MgNi6As4 (P-6m2)

This crystal was modelled from MgFe6As4 (P-6m2) by replacing Fe by Ni.

VASP relaxed the cell in PBEsol, with PBE PAW potentials (Mg, Ni, As), a 450 eV cutoff, Gaussian smearing of 0.1 eV. That geometry also served for the hybrid HSE06 (VASP). A copy was also relaxed with the machine-learned potential PET-OMat-S and BEEF-vdW (VASP).

Computing times, on virtual CPUs of a shared Intel Xeon server
Method | k-points | One run
PBEsol (VASP) | 6×6×10 | not given
BEEF-vdW (VASP) | 6×6×10 | not given
r2SCAN (GPAW) | 6×6×10 | 8.5 min on 8 CPUs
HSE06 (VASP) | 6×6×10 | not given
PET-OMat-S | n/a | under 1 s on 1 CPU
PBEsol+DMFT (w2dynamics) | 12×6×6 | not given
One run is the wall time to compute the 11-atom cell from scratch, at fixed geometry with those k-points, plus any analysis of its bands, orbitals and charges, which differs between methods. HSE06 (VASP) takes its exact exchange from every second k-point along each axis. DMFT's k-points and times are for primitive cells, which can have fewer atoms, and one run covers its bands and all the iterations of its loop.

The properties listed below are for a state with no moment on Ni. HSE06 tends to make a metal's bands too wide and its moments too large, so a GGA is often nearer to measurement. BEEF-vdW is a GGA with nonlocal correlation for dispersion forces, fitted with surface chemistry in mind. The density of states is a broadened average over interpolated bands, and can be 20% or more from the value at the Fermi level itself.

Method | Formation energy (eV/atom) | Volume per atom (Å³) | Bulk modulus (GPa) | Density of states within 0.4 eV of E_F (states/eV per atom)
PBEsol | −0.352 | 13.16 | n/a | 0.57
HSE06 | n/a | n/a | n/a | 0.35
PET-OMat-S | −0.297 | 13.67 | 136 | n/a
BEEF-vdW | −0.272 | 13.91 | n/a | 0.61

It has no band gap in PBEsol, and the states at the Fermi level are mainly Ni d. It has none in HSE06 either. Dynamical mean-field theory (PBEsol+DMFT in w2dynamics; U = 8.5 eV and J = 0.93 eV on Ni d; a static U of 2 eV on As p) describes the paramagnet at 600 K. Such results depend on U and J, and some true Mott insulators stay metals. The paramagnet is a Fermi liquid. It has a mass enhancement of 1.3 and no large unscreened d moment.

At 0 K, PET-OMat-S finds no imaginary vibration in a supercell of 22 atoms.

The crystal is hexagonal (P-6m2). Its primitive cell in extended XYZ format, in Å:
11
Lattice="6.851 0 0 -3.4255 5.9332 0 0 0 3.5626" pbc="T T T"
Mg 0 0 0
Ni 2.097 2.745 0
Ni 4.754 2.745 0
Ni 3.426 0.444 0
Ni -1.364 4.743 1.781
Ni 1.364 4.743 1.781
Ni 0 2.381 1.781
As 0 3.955 0
As 4.962 1.091 1.781
As 1.889 1.091 1.781
As 3.426 3.752 1.781